Relaxed structures: ScInGaN3

In ScInGaN3, one Sc atom in 6 was replaced by Ti, Y or Cd. All runs used one cell of 36 atoms, in which the atoms and the lattice relaxed.

ScInGaN3 (Cc), relaxed in r2SCAN:
{"group": "Cc", "cell": {"a": 10.286, "b": 5.926, "c": 5.372, "beta": 90.15}, "sites": [["Ga", "4a", 0.4991, 0.1623, 0.0122], ["In", "4a", 0.1635, 0.1743, 0.0161], ["N", "4a", 0.1583, 0.1808, 0.6103], ["N", "4a", 0.3458, 0.3315, 0.1241], ["N", "4a", 0.4965, 0.1425, 0.6483], ["Sc", "4a", 0.3369, 0.3283, 0.517]]}

ScInGaN3 (Cc), relaxed in PBEsol:
{"group": "Cc", "cell": {"a": 10.258, "b": 5.912, "c": 5.355, "beta": 90.18}, "sites": [["Ga", "4a", 0.499, 0.1628, 0.0123], ["In", "4a", 0.1637, 0.1745, 0.0161], ["N", "4a", 0.1588, 0.1806, 0.61], ["N", "4a", 0.3456, 0.3326, 0.1251], ["N", "4a", 0.4961, 0.143, 0.6475], ["Sc", "4a", 0.3367, 0.3285, 0.517]]}

ScInGaN3 (Cc), relaxed in r2SCAN+D3(BJ):
{"group": "Cc", "cell": {"a": 10.258, "b": 5.911, "c": 5.348, "beta": 90.16}, "sites": [["Ga", "4a", 0.4991, 0.1624, 0.0123], ["In", "4a", 0.1635, 0.1744, 0.0164], ["N", "4a", 0.1582, 0.1806, 0.6099], ["N", "4a", 0.3458, 0.3315, 0.1239], ["N", "4a", 0.4965, 0.1422, 0.648], ["Sc", "4a", 0.3369, 0.3281, 0.5175]]}

ScInGaN3 (Cc), relaxed in HSE06:
{"group": "Cc", "cell": {"a": 10.27, "b": 5.916, "c": 5.369, "beta": 90.12}, "sites": [["Ga", "4a", 0.4993, 0.1624, 0.0123], ["In", "4a", 0.1635, 0.174, 0.0158], ["N", "4a", 0.1586, 0.1801, 0.6112], ["N", "4a", 0.3452, 0.3316, 0.1243], ["N", "4a", 0.4967, 0.1435, 0.6477], ["Sc", "4a", 0.3367, 0.3283, 0.5168]]}

ScInGaN3 (Cc), relaxed in PBE0-1/3:
{"group": "Cc", "cell": {"a": 10.242, "b": 5.9, "c": 5.348, "beta": 90.11}, "sites": [["Ga", "4a", 0.4994, 0.1624, 0.0123], ["In", "4a", 0.1635, 0.1739, 0.0159], ["N", "4a", 0.1583, 0.1797, 0.6114], ["N", "4a", 0.3451, 0.3311, 0.1237], ["N", "4a", 0.497, 0.1433, 0.6476], ["Sc", "4a", 0.3367, 0.3281, 0.5171]]}

Ti substituting for Sc in ScInGaN3 (Cc), 1 in 6, relaxed in r2SCAN:
36
Lattice="5.1192 2.9589 -5.3851 -0.01 -5.9105 -5.3906 -5.1367 2.9575 -5.4025" pbc="T T T"
N -1.757 -1.142 -12.925
N 1.53 -0.994 -12.807
N 0.028 2.137 -12.682
In -1.709 -1.032 -10.7
Sc 1.654 -1.012 -10.713
Ga -0.009 2.003 -10.73
N 3.494 -1.87 -10.192
N -1.646 1.073 -10.197
N -3.562 -1.973 -10.091
N 1.558 0.991 -10.121
N 0.026 -2.102 -9.98
N 0.025 3.807 -9.987
Ga 0.028 -1.993 -8.026
Sc -3.468 -1.947 -7.997
In 3.429 -1.922 -7.998
In -1.677 1.022 -8.01
Sc 1.66 1.01 -8.028
Ga -0.015 3.894 -8.034
N -1.624 -1.097 -7.496
N 3.478 1.882 -7.48
N -3.57 2.092 -7.489
N 1.572 -0.977 -7.37
N 0.143 -3.857 -7.323
N 0.044 2.102 -7.264
Ga 0.027 -3.929 -5.322
In -1.687 -1.031 -5.321
Sc 1.668 -0.992 -5.264
In 3.442 1.937 -5.3
Sc -3.471 1.963 -5.33
Ga -0.015 2.012 -5.31
N -1.649 1.082 -4.811
N 0.044 -2.118 -4.603
N 1.561 1.031 -4.558
Ga -0.013 -1.986 -2.65
In -1.684 1.026 -2.624
Ti 1.67 1.011 -2.624

Ti substituting for Sc in ScInGaN3 (Cc), 1 in 6, relaxed in PBEsol:
36
Lattice="5.1038 2.9514 -5.369 -0.0115 -5.894 -5.375 -5.1241 2.9499 -5.3891" pbc="T T T"
N -1.756 -1.135 -12.889
N 1.526 -0.984 -12.766
N 0.027 2.127 -12.651
In -1.708 -1.03 -10.67
Sc 1.648 -1.008 -10.684
Ga -0.011 1.996 -10.7
N 3.477 -1.865 -10.162
N -1.65 1.071 -10.17
N -3.553 -1.974 -10.061
N 1.552 0.982 -10.087
N 0.027 -2.092 -9.955
N 0.026 3.801 -9.965
Ga 0.027 -1.984 -8.002
Sc -3.46 -1.943 -7.977
In 3.414 -1.915 -7.974
In -1.675 1.021 -7.989
Sc 1.655 1.006 -8.005
Ga -0.015 3.887 -8.013
N -1.628 -1.093 -7.477
N 3.461 1.879 -7.46
N -3.56 2.09 -7.466
N 0.142 -3.848 -7.306
N 1.566 -0.967 -7.34
N 0.045 2.094 -7.249
Ga 0.026 -3.921 -5.307
In -1.686 -1.03 -5.307
In 3.429 1.932 -5.285
Sc -3.462 1.958 -5.321
Ga -0.015 2.004 -5.296
Sc 1.663 -0.983 -5.246
N -1.651 1.078 -4.801
N 0.046 -2.108 -4.594
N 1.557 1.026 -4.538
Ga -0.013 -1.98 -2.642
In -1.681 1.025 -2.618
Ti 1.667 1.009 -2.612

Ti substituting for Sc in ScInGaN3 (Cc), 1 in 6, relaxed in r2SCAN+D3(BJ):
36
Lattice="5.1041 2.9509 -5.3617 -0.0104 -5.8941 -5.3674 -5.1225 2.9495 -5.3798" pbc="T T T"
N -1.751 -1.137 -12.87
N 1.524 -0.991 -12.753
N 0.027 2.133 -12.629
In -1.704 -1.03 -10.653
Sc 1.649 -1.01 -10.665
Ga -0.01 1.997 -10.683
N -1.642 1.07 -10.154
N 3.484 -1.866 -10.149
N 1.553 0.988 -10.08
N -3.552 -1.968 -10.049
N 0.025 -2.098 -9.937
N 0.023 3.796 -9.946
Ga 0.028 -1.987 -7.99
Sc -3.459 -1.941 -7.96
In 3.419 -1.917 -7.962
In -1.674 1.02 -7.973
Sc 1.655 1.008 -7.992
Ga -0.016 3.884 -7.999
N -1.619 -1.094 -7.466
N 3.468 1.879 -7.451
N -3.56 2.085 -7.458
N 0.142 -3.845 -7.292
N 1.567 -0.974 -7.34
N 0.043 2.098 -7.235
Ga 0.027 -3.919 -5.299
In -1.683 -1.029 -5.296
In 3.43 1.931 -5.277
Sc -3.462 1.956 -5.306
Ga -0.015 2.005 -5.288
Sc 1.664 -0.988 -5.239
N -1.644 1.078 -4.793
N 0.044 -2.113 -4.585
N 1.556 1.029 -4.541
Ga -0.012 -1.979 -2.639
In -1.679 1.025 -2.611
Ti 1.665 1.009 -2.611

Ti substituting for Sc in ScInGaN3 (Cc), 1 in 6, relaxed in HSE06:
36
Lattice="5.1145 2.9551 -5.3789 -0.0087 -5.9035 -5.3835 -5.1292 2.9535 -5.3937" pbc="T T T"
N -1.761 -1.142 -12.903
N 1.533 -0.992 -12.79
N 0.033 2.134 -12.669
In -1.705 -1.03 -10.685
Sc 1.656 -1.007 -10.698
Ga -0.006 1.999 -10.716
N 3.49 -1.872 -10.174
N -1.644 1.067 -10.184
N -3.55 -1.973 -10.079
N 1.563 0.99 -10.102
N 0.026 -2.097 -9.973
N 0.024 3.806 -9.977
Ga 0.029 -1.991 -8.017
Sc -3.462 -1.943 -7.988
In 3.429 -1.92 -7.986
In -1.677 1.016 -8.005
Sc 1.661 1.008 -8.013
Ga -0.016 3.888 -8.022
N -1.622 -1.094 -7.483
N 3.475 1.885 -7.465
N -3.557 2.104 -7.476
N 1.576 -0.978 -7.361
N 0.151 -3.863 -7.32
N 0.039 2.092 -7.26
Ga 0.027 -3.925 -5.314
In -1.687 -1.032 -5.317
Sc 1.667 -0.993 -5.258
In 3.441 1.939 -5.292
Sc -3.463 1.959 -5.318
Ga -0.017 2.006 -5.303
N -1.647 1.073 -4.795
N 0.044 -2.11 -4.6
N 1.57 1.028 -4.551
Ga -0.011 -1.98 -2.647
In -1.683 1.025 -2.616
Ti 1.672 1.01 -2.623

Y substituting for Sc in ScInGaN3 (Cc), 1 in 6, relaxed in r2SCAN:
36
Lattice="5.165 2.9742 -5.3774 -0.0023 -5.96 -5.3859 -5.1776 2.9789 -5.3868" pbc="T T T"
N -1.56 -1.026 -12.826
N 1.591 -0.999 -12.789
N 0.028 2.115 -12.655
In -1.678 -1.029 -10.659
Sc 1.679 -1.021 -10.661
Ga 0.003 2.005 -10.691
N 3.516 -1.914 -10.162
N -1.648 1.084 -10.171
N -3.587 -1.974 -10.141
N 1.586 1.002 -10.076
N 0.036 -2.147 -9.968
N 0.02 3.819 -9.96
Sc -3.494 -1.952 -8.004
Ga -0.028 -2.002 -8.012
In 3.491 -1.932 -7.986
In -1.699 1.026 -7.99
Ga 0.016 3.955 -8.003
Sc 1.68 1.019 -7.948
N -1.658 -1.07 -7.486
N 3.542 1.901 -7.494
N 1.586 -1.025 -7.442
N -3.578 1.868 -7.344
N 0.016 2.138 -7.297
N -0.076 -3.772 -7.236
Ga -0.022 -3.932 -5.3
Sc 1.683 -1.052 -5.34
In -1.698 -1.043 -5.292
Sc -3.479 1.927 -5.259
In 3.498 1.942 -5.32
Ga -0.002 2.01 -5.347
N 1.602 0.978 -4.858
N -1.623 1.067 -4.781
N 0.034 -2.123 -4.576
Ga 0.012 -2.032 -2.618
In -1.719 1.041 -2.602
Y 1.673 1.028 -2.582

Y substituting for Sc in ScInGaN3 (Cc), 1 in 6, relaxed in PBEsol:
36
Lattice="5.1494 2.9666 -5.3594 -0.0036 -5.9453 -5.3694 -5.1646 2.9712 -5.3711" pbc="T T T"
N -1.566 -1.024 -12.788
N 1.584 -0.99 -12.744
N 0.029 2.107 -12.62
Ga 0.002 1.997 -10.657
In -1.679 -1.029 -10.626
Sc 1.673 -1.017 -10.628
N -3.578 -1.976 -10.104
N 3.499 -1.91 -10.132
N -1.65 1.08 -10.142
N 1.581 0.993 -10.039
N 0.037 -2.138 -9.942
N 0.021 3.812 -9.933
Ga -0.028 -1.994 -7.987
Sc -3.485 -1.949 -7.98
In 3.477 -1.926 -7.961
In -1.697 1.025 -7.966
Ga 0.015 3.947 -7.977
Sc 1.675 1.016 -7.924
N -1.66 -1.067 -7.465
N 3.524 1.897 -7.47
N 1.581 -1.015 -7.415
N -3.569 1.87 -7.315
N 0.018 2.129 -7.278
N -0.072 -3.767 -7.218
Ga -0.021 -3.925 -5.282
In -1.697 -1.042 -5.276
Sc 1.679 -1.049 -5.324
In 3.485 1.936 -5.301
Ga -0.003 2.003 -5.329
Sc -3.47 1.923 -5.242
N 1.597 0.967 -4.837
N -1.625 1.063 -4.768
N 0.036 -2.114 -4.566
Ga 0.012 -2.023 -2.61
In -1.716 1.04 -2.593
Y 1.669 1.022 -2.576

Y substituting for Sc in ScInGaN3 (Cc), 1 in 6, relaxed in r2SCAN+D3(BJ):
36
Lattice="5.1509 2.9664 -5.3526 -0.0025 -5.945 -5.3616 -5.1643 2.9713 -5.3625" pbc="T T T"
N -1.556 -1.023 -12.769
N 1.586 -0.996 -12.733
N 0.027 2.111 -12.598
In -1.674 -1.027 -10.608
Sc 1.674 -1.019 -10.609
Ga 0.003 1.999 -10.641
N -3.578 -1.969 -10.098
N 3.506 -1.91 -10.118
N -1.643 1.08 -10.128
N 1.581 0.999 -10.03
N 0.035 -2.143 -9.925
N 0.019 3.808 -9.916
Ga -0.028 -1.996 -7.975
Sc -3.486 -1.947 -7.966
In -1.694 1.025 -7.953
Ga 0.016 3.946 -7.966
In 3.481 -1.927 -7.948
Sc 1.675 1.017 -7.908
N -1.654 -1.067 -7.455
N 3.532 1.897 -7.462
N 1.581 -1.023 -7.411
N -3.569 1.863 -7.312
N 0.015 2.134 -7.265
N -0.078 -3.761 -7.205
Ga -0.022 -3.922 -5.275
Sc 1.678 -1.051 -5.313
In -1.694 -1.042 -5.266
In 3.489 1.937 -5.293
Ga -0.002 2.004 -5.322
Sc -3.47 1.921 -5.232
N 1.597 0.975 -4.839
N -1.618 1.062 -4.762
N 0.033 -2.118 -4.556
Ga 0.012 -2.026 -2.606
In -1.715 1.039 -2.588
Y 1.668 1.025 -2.568

Y substituting for Sc in ScInGaN3 (Cc), 1 in 6, relaxed in HSE06:
36
Lattice="5.1577 2.9692 -5.3753 -0.0014 -5.9489 -5.3823 -5.1679 2.9736 -5.3825" pbc="T T T"
N -1.558 -1.021 -12.813
N 1.596 -0.996 -12.781
N 0.029 2.106 -12.65
In -1.674 -1.025 -10.655
Sc 1.68 -1.019 -10.657
Ga 0.003 2.002 -10.684
N 3.51 -1.914 -10.152
N -1.646 1.078 -10.159
N -3.573 -1.971 -10.132
N 1.591 0.999 -10.07
N 0.036 -2.136 -9.965
N 0.02 3.819 -9.958
Ga -0.027 -1.997 -8.006
Sc -3.485 -1.949 -7.998
In 3.486 -1.93 -7.983
In -1.695 1.022 -7.986
Ga 0.017 3.949 -7.998
Sc 1.681 1.018 -7.947
N -1.655 -1.065 -7.475
N 3.534 1.902 -7.485
N 1.591 -1.022 -7.435
N -3.566 1.867 -7.341
N 0.016 2.128 -7.295
N -0.074 -3.772 -7.236
Ga -0.022 -3.925 -5.297
In -1.695 -1.039 -5.289
Sc 1.683 -1.047 -5.336
Sc -3.472 1.924 -5.259
In 3.491 1.941 -5.319
Ga -0.003 2.006 -5.344
N 1.604 0.978 -4.849
N -1.623 1.062 -4.774
N 0.033 -2.113 -4.577
Ga 0.011 -2.028 -2.617
In -1.715 1.038 -2.602
Y 1.673 1.026 -2.581

Y substituting for Sc in ScInGaN3 (Cc), 1 in 6, relaxed in PBE0-1/3:
36
Lattice="5.1444 2.9613 -5.3546 -0.0012 -5.933 -5.3614 -5.1544 2.9657 -5.3614" pbc="T T T"
N -1.551 -1.016 -12.763
N 1.593 -0.997 -12.735
N 0.026 2.102 -12.602
In -1.668 -1.022 -10.613
Sc 1.676 -1.017 -10.613
Ga 0.002 1.997 -10.642
N -3.562 -1.962 -10.097
N 3.503 -1.911 -10.112
N -1.639 1.073 -10.119
N 1.588 1 -10.034
N 0.033 -2.132 -9.926
N 0.017 3.808 -9.92
Ga -0.028 -1.992 -7.975
Sc -3.476 -1.943 -7.965
In 3.478 -1.925 -7.952
In -1.689 1.019 -7.954
Ga 0.016 3.938 -7.967
Sc 1.677 1.016 -7.913
N 3.527 1.9 -7.455
N -1.649 -1.06 -7.446
N 1.588 -1.023 -7.409
N -3.555 1.859 -7.316
N 0.012 2.123 -7.267
N -0.078 -3.76 -7.208
Ga -0.023 -3.915 -5.276
In -1.689 -1.036 -5.268
Sc 1.679 -1.046 -5.313
In 3.483 1.936 -5.297
Ga -0.003 2.001 -5.323
Sc -3.462 1.917 -5.237
N 1.602 0.978 -4.833
N -1.616 1.056 -4.755
N 0.029 -2.109 -4.559
Ga 0.01 -2.022 -2.606
In -1.71 1.035 -2.591
Y 1.669 1.025 -2.568

Cd substituting for Sc in ScInGaN3 (Cc), 1 in 6, spin-polarized, relaxed in r2SCAN:
36
Lattice="5.1403 2.9775 -5.368 -0.0059 -5.9588 -5.3757 -5.1607 2.9824 -5.3846" pbc="T T T"
N -1.559 -1.023 -12.816
N 1.579 -1.014 -12.755
N 0.006 2.122 -12.633
In -1.715 -1.036 -10.659
Ga -0.006 2.015 -10.678
Sc 1.662 -1.019 -10.64
N -1.644 1.078 -10.162
N -3.585 -1.959 -10.054
N 3.503 -1.903 -10.145
N 1.571 1.006 -10.061
N 0.027 3.834 -9.964
N 0.014 -2.129 -9.95
Sc -3.484 -1.96 -7.952
Ga -0.012 -2.011 -7.993
In 3.45 -1.941 -7.966
In -1.695 1.019 -7.985
Ga 0.01 3.952 -8.008
Sc 1.668 1.019 -7.934
N -1.642 -1.077 -7.463
N 3.519 1.907 -7.479
N 1.575 -1.014 -7.393
N -3.57 1.854 -7.38
N 0.007 2.14 -7.292
N -0.049 -3.778 -7.228
Ga 0.004 -3.943 -5.291
In -1.698 -1.028 -5.283
Sc 1.671 -1.041 -5.276
Sc -3.472 1.979 -5.303
Ga -0.024 2.04 -5.332
In 3.486 1.961 -5.295
N 1.582 1.019 -4.923
N -1.638 1.086 -4.785
N 0.016 -2.128 -4.574
Ga 0.002 -2.037 -2.619
In -1.682 1.037 -2.611
Cd 1.67 0.993 -2.619

Cd substituting for Sc in ScInGaN3 (Cc), 1 in 6, spin-polarized, relaxed in PBEsol:
36
Lattice="5.1213 2.9668 -5.352 -0.0069 -5.9378 -5.3609 -5.151 2.9761 -5.3752" pbc="T T T"
N -1.577 -1.022 -12.784
N 1.565 -1.002 -12.713
N 0 2.117 -12.604
In -1.718 -1.032 -10.632
Sc 1.653 -1.011 -10.609
Ga -0.012 2.01 -10.648
N 3.484 -1.896 -10.119
N -1.651 1.077 -10.139
N -3.578 -1.953 -10.016
N 1.559 1 -10.027
N 0.012 -2.115 -9.928
N 0.022 3.831 -9.945
Ga -0.012 -2.003 -7.973
In -1.696 1.016 -7.968
Ga 0.001 3.943 -7.989
Sc -3.477 -1.951 -7.929
In 3.435 -1.936 -7.946
Sc 1.658 1.017 -7.911
N 3.499 1.904 -7.464
N -1.644 -1.074 -7.442
N 1.57 -1.005 -7.372
N -3.563 1.859 -7.359
N 0.002 2.132 -7.28
N -0.04 -3.774 -7.214
Ga 0.008 -3.933 -5.276
In -1.698 -1.022 -5.268
Sc 1.666 -1.033 -5.266
Sc -3.464 1.982 -5.291
Ga -0.024 2.031 -5.321
In 3.467 1.951 -5.284
N 1.573 1.008 -4.906
N -1.643 1.086 -4.775
N 0.018 -2.116 -4.568
Ga 0.001 -2.025 -2.614
In -1.683 1.039 -2.606
Cd 1.663 0.986 -2.63

Cd substituting for Sc in ScInGaN3 (Cc), 1 in 6, spin-polarized, relaxed in r2SCAN+D3(BJ):
36
Lattice="5.1256 2.9697 -5.3432 -0.0061 -5.9433 -5.3511 -5.1468 2.9748 -5.3604" pbc="T T T"
N -1.557 -1.021 -12.761
N 1.573 -1.011 -12.697
N 0.005 2.119 -12.577
In -1.712 -1.035 -10.61
Sc 1.657 -1.017 -10.588
Ga -0.006 2.009 -10.628
N 3.493 -1.898 -10.1
N -1.639 1.074 -10.118
N -3.576 -1.955 -10.007
N 1.565 1.003 -10.015
N 0.013 -2.124 -9.906
N 0.027 3.823 -9.92
Ga -0.012 -2.005 -7.955
Ga 0.009 3.943 -7.971
Sc -3.475 -1.954 -7.912
In 3.44 -1.935 -7.928
In -1.69 1.016 -7.948
Sc 1.663 1.017 -7.893
N -1.638 -1.074 -7.43
N 1.57 -1.012 -7.36
N -3.56 1.852 -7.351
N 3.509 1.903 -7.447
N 0.006 2.136 -7.26
N -0.047 -3.769 -7.197
Ga 0.005 -3.934 -5.267
In -1.694 -1.025 -5.257
Sc -3.462 1.975 -5.278
Ga -0.024 2.034 -5.307
In 3.477 1.955 -5.269
Sc 1.666 -1.039 -5.248
N 1.577 1.016 -4.904
N -1.633 1.082 -4.765
N 0.015 -2.124 -4.555
Ga 0.002 -2.031 -2.607
In -1.678 1.035 -2.597
Cd 1.665 0.992 -2.609

Cd substituting for Sc in ScInGaN3 (Cc), 1 in 6, spin-polarized, relaxed in HSE06:
36
Lattice="5.1537 2.9673 -5.3629 -0.0029 -5.9489 -5.3735 -5.1622 2.9688 -5.3698" pbc="T T T"
N -1.546 -1.03 -12.804
N 1.601 -1.018 -12.75
N 0.02 2.097 -12.625
In -1.698 -1.037 -10.651
Ga 0.002 1.998 -10.673
Sc 1.677 -1.029 -10.649
N -3.575 -1.969 -10.061
N 3.508 -1.905 -10.128
N 1.591 0.993 -10.065
N -1.636 1.066 -10.138
N 0.026 -2.119 -9.939
N 0.038 3.814 -9.946
Sc -3.48 -1.961 -7.957
Ga -0.009 -2.013 -7.978
In 3.462 -1.943 -7.957
In -1.687 1.013 -7.971
Sc 1.683 1.008 -7.959
Ga 0.021 3.943 -7.986
N -1.643 -1.076 -7.458
N 3.518 1.889 -7.454
N 1.587 -1.01 -7.363
N -3.566 1.842 -7.376
N 0.03 2.112 -7.27
N -0.057 -3.785 -7.235
Ga -0.007 -3.939 -5.298
Sc 1.679 -1.076 -5.264
In -1.694 -1.033 -5.291
Sc -3.472 1.956 -5.291
Ga -0.05 2.046 -5.314
In 3.519 1.965 -5.281
N 1.591 1.027 -4.923
N -1.641 1.07 -4.771
N 0.014 -2.123 -4.574
Ga -0.002 -2.035 -2.618
In -1.686 1.031 -2.6
Cd 1.689 1.01 -2.507

Cd substituting for Sc in ScInGaN3 (Cc), 1 in 6, spin-polarized, relaxed in PBE0-1/3:
36
Lattice="5.1375 2.9594 -5.3477 -0.0024 -5.935 -5.3589 -5.1475 2.9624 -5.3553" pbc="T T T"
N -1.54 -1.026 -12.767
N 1.597 -1.02 -12.722
N 0.015 2.093 -12.592
In -1.69 -1.032 -10.62
Sc 1.672 -1.028 -10.623
Ga 0 1.993 -10.647
N 3.497 -1.904 -10.097
N -1.631 1.061 -10.109
N -3.563 -1.962 -10.041
N 1.586 0.992 -10.045
N 0.024 -2.115 -9.911
N 0.033 3.802 -9.918
Ga -0.01 -2.009 -7.956
Ga 0.018 3.931 -7.964
Sc -3.471 -1.955 -7.937
In 3.452 -1.94 -7.934
In -1.683 1.012 -7.948
Sc 1.677 1.006 -7.942
N -1.637 -1.07 -7.44
N -3.555 1.837 -7.355
N 3.507 1.885 -7.43
N 1.583 -1.009 -7.343
N -0.061 -3.775 -7.215
N 0.028 2.107 -7.249
Ga -0.009 -3.927 -5.283
Sc 1.674 -1.082 -5.251
In -1.688 -1.03 -5.281
Sc -3.462 1.947 -5.273
Ga -0.059 2.047 -5.303
In 3.516 1.964 -5.267
N 1.586 1.031 -4.924
N -1.632 1.063 -4.757
N 0.01 -2.119 -4.56
Ga -0.002 -2.029 -2.609
In -1.679 1.026 -2.594
Cd 1.685 1.008 -2.46
